Relaxed structures: Mg2ZrIr3

Films of Mg2ZrIr3 with (010) faces were cut to different thicknesses. Each has the bulk's composition, and bare surfaces. Indices refer to the conventional cell of the ordered crystal (Cmmm). On the cubic axes of the simpler crystal in which Mg and Zr aren't told apart, (010) is of the type {110}. The in-plane lattice was held at the bulk's, and all atoms relaxed.

Mg2ZrIr3 (Cmmm), relaxed in PBEsol (our DFT code):
{"group": "Cmmm", "cell": {"a": 4.467, "b": 13.376, "c": 6.244}, "sites": [["Ir", "4l", 0, 0.5, 0.2418], ["Ir", "8n", 0, 0.1673, 0.2469], ["Mg", "2a", 0, 0, 0], ["Mg", "2d", 0, 0, 0.5], ["Mg", "4i", 0, 0.3325, 0], ["Zr", "4j", 0, 0.3385, 0.5]]}

Mg2ZrIr3 (Cmmm), relaxed in BEEF-vdW (VASP):
{"group": "Cmmm", "cell": {"a": 4.532, "b": 13.571, "c": 6.339}, "sites": [["Ir", "4l", 0, 0.5, 0.2423], ["Ir", "8n", 0, 0.1673, 0.2474], ["Mg", "2a", 0, 0, 0], ["Mg", "2d", 0, 0, 0.5], ["Mg", "4i", 0, 0.3323, 0], ["Zr", "4j", 0, 0.3384, 0.5]]}

Mg2ZrIr3 (Cmmm), relaxed in r2SCAN+SOC (our DFT code):
{"group": "Cmmm", "cell": {"a": 4.486, "b": 13.438, "c": 6.269}, "sites": [["Ir", "4l", 0, 0.5, 0.241], ["Ir", "8n", 0, 0.1671, 0.2456], ["Mg", "2a", 0, 0, 0], ["Mg", "2d", 0, 0, 0.5], ["Mg", "4i", 0, 0.3324, 0], ["Zr", "4j", 0, 0.3385, 0.5]]}

The (010) surface of Mg2ZrIr3 (Cmmm), 6.7 Å film, relaxed in r2SCAN (our DFT code):
12
Lattice="6.2717 0 0 0 4.4855 0 0 0 17.4824" pbc="T T F"
Mg 0 0 6.254
Zr 3.136 0 6.587
Ir 1.486 2.243 6.642
Ir 4.786 2.243 6.642
Ir 1.534 0 8.741
Ir 4.738 0 8.741
Mg 0 2.243 8.741
Mg 3.136 2.243 8.741
Ir 1.486 2.243 10.84
Ir 4.786 2.243 10.84
Zr 3.136 0 10.895
Mg 0 0 11.229

The (010) surface of Mg2ZrIr3 (Cmmm), 6.7 Å film, relaxed in PBEsol (our DFT code):
12
Lattice="6.2443 0 0 0 4.4672 0 0 0 17.4824" pbc="T T F"
Mg 0 0 6.225
Zr 3.122 0 6.606
Ir 1.489 2.234 6.65
Ir 4.755 2.234 6.65
Ir 1.518 0 8.741
Ir 4.726 0 8.741
Mg 0 2.234 8.741
Mg 3.122 2.234 8.741
Ir 1.489 2.234 10.833
Ir 4.755 2.234 10.833
Zr 3.122 0 10.877
Mg 0 0 11.257

The (010) surface of Mg2ZrIr3 (Cmmm), 6.7 Å film, relaxed in BEEF-vdW (VASP):
12
Lattice="6.3391 0 0 0 4.5325 0 0 0 17.4824" pbc="T T F"
Mg 0 0 6.214
Zr 3.17 0 6.578
Ir 1.525 2.266 6.603
Ir 4.814 2.266 6.603
Ir 1.548 0 8.741
Ir 4.791 0 8.741
Mg 0 2.266 8.741
Mg 3.17 2.266 8.741
Zr 3.17 0 10.904
Ir 1.525 2.266 10.88
Ir 4.814 2.266 10.88
Mg 0 0 11.268

The (010) surface of Mg2ZrIr3 (Cmmm), 6.7 Å film, relaxed in r2SCAN+SOC (our DFT code):
12
Lattice="6.2688 0 0 0 4.4865 0 0 0 17.4824" pbc="T T F"
Mg 0 0 6.251
Zr 3.134 0 6.576
Ir 1.484 2.243 6.641
Ir 4.785 2.243 6.641
Ir 1.532 0 8.741
Ir 4.737 0 8.741
Mg 0 2.243 8.741
Mg 3.134 2.243 8.741
Ir 1.484 2.243 10.841
Ir 4.785 2.243 10.841
Zr 3.134 0 10.907
Mg 0 0 11.232

The (010) surface of Mg2ZrIr3 (Cmmm), 13.4 Å film, relaxed in r2SCAN (our DFT code):
24
Lattice="6.2717 0 0 0 4.4855 0 0 0 24.1708" pbc="T T F"
Mg 0 0 6.247
Zr 3.136 0 6.539
Ir 1.457 2.243 6.645
Ir 4.815 2.243 6.645
Ir 1.526 0 8.714
Ir 4.745 0 8.714
Mg 3.136 2.243 8.726
Mg 0 2.243 8.807
Zr 3.136 0 10.874
Mg 0 0 10.976
Ir 1.555 2.243 10.987
Ir 4.717 2.243 10.987
Ir 1.555 0 13.184
Ir 4.717 0 13.184
Mg 0 2.243 13.195
Zr 3.136 2.243 13.297
Mg 0 0 15.363
Mg 3.136 0 15.445
Ir 1.526 2.243 15.457
Ir 4.745 2.243 15.457
Ir 1.457 0 17.526
Ir 4.815 0 17.526
Zr 3.136 2.243 17.632
Mg 0 2.243 17.924

The (010) surface of Mg2ZrIr3 (Cmmm), 13.4 Å film, relaxed in PBEsol (our DFT code):
24
Lattice="6.2443 0 0 0 4.4672 0 0 0 24.1708" pbc="T T F"
Mg 0 0 6.222
Zr 3.122 0 6.562
Ir 1.451 2.234 6.675
Ir 4.793 2.234 6.675
Ir 1.52 0 8.716
Ir 4.724 0 8.716
Mg 3.122 2.234 8.748
Mg 0 2.234 8.832
Zr 3.122 0 10.875
Mg 0 0 10.976
Ir 1.555 2.234 10.998
Ir 4.689 2.234 10.998
Ir 1.555 0 13.173
Ir 4.689 0 13.173
Mg 0 2.234 13.195
Zr 3.122 2.234 13.296
Mg 0 0 15.339
Mg 3.122 0 15.423
Ir 1.52 2.234 15.454
Ir 4.724 2.234 15.454
Ir 1.451 0 17.496
Ir 4.793 0 17.496
Zr 3.122 2.234 17.608
Mg 0 2.234 17.949

The (010) surface of Mg2ZrIr3 (Cmmm), 13.4 Å film, relaxed in BEEF-vdW (VASP):
24
Lattice="6.3391 0 0 0 4.5325 0 0 0 24.1708" pbc="T T F"
Mg 0 0 6.191
Zr 3.17 0 6.5
Ir 1.509 2.266 6.567
Ir 4.83 2.266 6.567
Ir 1.546 0 8.682
Ir 4.793 0 8.682
Mg 0 2.266 8.748
Mg 3.17 2.266 8.699
Zr 3.17 0 10.869
Mg 0 0 10.964
Ir 1.577 2.266 10.974
Ir 4.763 2.266 10.974
Ir 1.577 0 13.196
Ir 4.763 0 13.196
Mg 0 2.266 13.206
Zr 3.17 2.266 13.302
Mg 0 0 15.423
Mg 3.17 0 15.471
Ir 1.546 2.266 15.489
Ir 4.793 2.266 15.489
Ir 1.509 0 17.604
Ir 4.83 0 17.604
Zr 3.17 2.266 17.671
Mg 0 2.266 17.98

The (010) surface of Mg2ZrIr3 (Cmmm), 13.4 Å film, relaxed in r2SCAN+SOC (our DFT code):
24
Lattice="6.2688 0 0 0 4.4865 0 0 0 24.1708" pbc="T T F"
Mg 0 0 6.237
Zr 3.134 0 6.525
Ir 1.453 2.243 6.644
Ir 4.816 2.243 6.644
Ir 1.526 0 8.702
Ir 4.743 0 8.702
Mg 3.134 2.243 8.729
Mg 0 2.243 8.813
Zr 3.134 0 10.874
Mg 0 0 10.97
Ir 1.553 2.243 10.989
Ir 4.716 2.243 10.989
Ir 1.553 0 13.182
Ir 4.716 0 13.182
Mg 0 2.243 13.2
Zr 3.134 2.243 13.297
Mg 0 0 15.358
Mg 3.134 0 15.442
Ir 1.526 2.243 15.469
Ir 4.743 2.243 15.469
Ir 1.453 0 17.527
Ir 4.816 0 17.527
Zr 3.134 2.243 17.646
Mg 0 2.243 17.934

The (010) surface of Mg2ZrIr3 (Cmmm), 20.1 Å film, relaxed in r2SCAN (our DFT code):
36
Lattice="6.2717 0 0 0 4.4855 0 0 0 30.8593" pbc="T T F"
Mg 0 0 6.244
Zr 3.136 0 6.534
Ir 1.468 2.243 6.632
Ir 4.804 2.243 6.632
Ir 1.525 0 8.702
Ir 4.747 0 8.702
Mg 3.136 2.243 8.72
Mg 0 2.243 8.79
Zr 3.136 0 10.865
Mg 0 0 10.969
Ir 1.551 2.243 10.975
Ir 4.72 2.243 10.975
Ir 1.546 0 13.186
Ir 4.726 0 13.186
Mg 0 2.243 13.185
Zr 3.136 2.243 13.265
Mg 0 0 15.43
Mg 3.136 0 15.43
Ir 1.515 2.243 15.43
Ir 4.757 2.243 15.43
Zr 3.136 2.243 17.595
Ir 1.546 0 17.673
Ir 4.726 0 17.673
Mg 0 2.243 17.674
Mg 0 0 19.891
Ir 1.551 2.243 19.884
Ir 4.72 2.243 19.884
Zr 3.136 0 19.995
Mg 0 2.243 22.069
Mg 3.136 2.243 22.139
Ir 1.525 0 22.157
Ir 4.747 0 22.157
Ir 1.468 2.243 24.227
Ir 4.804 2.243 24.227
Zr 3.136 0 24.326
Mg 0 0 24.615

The (010) surface of Mg2ZrIr3 (Cmmm), 20.1 Å film, relaxed in PBEsol (our DFT code):
36
Lattice="6.2443 0 0 0 4.4672 0 0 0 30.8593" pbc="T T F"
Mg 0 0 6.236
Zr 3.122 0 6.57
Ir 1.464 2.234 6.676
Ir 4.78 2.234 6.676
Ir 1.518 0 8.72
Ir 4.726 0 8.72
Mg 0 2.234 8.827
Mg 3.122 2.234 8.756
Zr 3.122 0 10.881
Mg 0 0 10.984
Ir 1.55 2.234 11
Ir 4.694 2.234 11
Ir 1.545 0 13.192
Ir 4.7 0 13.192
Mg 0 2.234 13.197
Zr 3.122 2.234 13.272
Mg 0 0 15.43
Mg 3.122 0 15.43
Ir 1.512 2.234 15.43
Ir 4.732 2.234 15.43
Zr 3.122 2.234 17.588
Ir 1.545 0 17.667
Ir 4.7 0 17.667
Mg 0 2.234 17.662
Mg 0 0 19.875
Ir 1.55 2.234 19.859
Ir 4.694 2.234 19.859
Zr 3.122 0 19.978
Mg 0 2.234 22.032
Ir 1.518 0 22.139
Ir 4.726 0 22.139
Mg 3.122 2.234 22.103
Ir 1.464 2.234 24.183
Ir 4.78 2.234 24.183
Zr 3.122 0 24.29
Mg 0 0 24.624

The (010) surface of Mg2ZrIr3 (Cmmm), 20.1 Å film, relaxed in BEEF-vdW (VASP):
36
Lattice="6.3391 0 0 0 4.5325 0 0 0 30.8593" pbc="T T F"
Mg 0 0 6.149
Zr 3.17 0 6.456
Ir 1.52 2.266 6.518
Ir 4.819 2.266 6.518
Ir 1.544 0 8.635
Ir 4.795 0 8.635
Mg 0 2.266 8.696
Mg 3.17 2.266 8.656
Zr 3.17 0 10.823
Mg 0 0 10.922
Ir 1.573 2.266 10.928
Ir 4.766 2.266 10.928
Ir 1.57 0 13.16
Ir 4.769 0 13.16
Mg 0 2.266 13.161
Zr 3.17 2.266 13.237
Mg 0 0 15.43
Mg 3.17 0 15.43
Ir 1.539 2.266 15.43
Ir 4.8 2.266 15.43
Zr 3.17 2.266 17.623
Ir 1.57 0 17.699
Ir 4.769 0 17.699
Mg 0 2.266 17.698
Mg 0 0 19.937
Ir 1.573 2.266 19.932
Ir 4.766 2.266 19.932
Zr 3.17 0 20.036
Ir 1.544 0 22.224
Ir 4.795 0 22.224
Mg 0 2.266 22.163
Mg 3.17 2.266 22.203
Ir 1.52 2.266 24.341
Ir 4.819 2.266 24.341
Zr 3.17 0 24.404
Mg 0 0 24.711

The (010) surface of Mg2ZrIr3 (Cmmm), 20.1 Å film, relaxed in r2SCAN+SOC (our DFT code):
36
Lattice="6.2688 0 0 0 4.4865 0 0 0 30.8593" pbc="T T F"
Mg 0 0 6.23
Zr 3.134 0 6.514
Ir 1.458 2.243 6.63
Ir 4.811 2.243 6.63
Ir 1.525 0 8.689
Ir 4.744 0 8.689
Mg 3.134 2.243 8.718
Mg 0 2.243 8.795
Zr 3.134 0 10.863
Mg 0 0 10.961
Ir 1.55 2.243 10.973
Ir 4.719 2.243 10.973
Ir 1.543 0 13.184
Ir 4.726 0 13.184
Mg 0 2.243 13.184
Zr 3.134 2.243 13.262
Mg 0 0 15.43
Mg 3.134 0 15.43
Ir 1.514 2.243 15.43
Ir 4.755 2.243 15.43
Zr 3.134 2.243 17.597
Ir 1.543 0 17.676
Ir 4.726 0 17.676
Mg 0 2.243 17.675
Mg 0 0 19.898
Ir 1.55 2.243 19.886
Ir 4.719 2.243 19.886
Zr 3.134 0 19.996
Mg 0 2.243 22.064
Mg 3.134 2.243 22.142
Ir 1.525 0 22.17
Ir 4.744 0 22.17
Ir 1.458 2.243 24.23
Ir 4.811 2.243 24.23
Zr 3.134 0 24.345
Mg 0 0 24.63
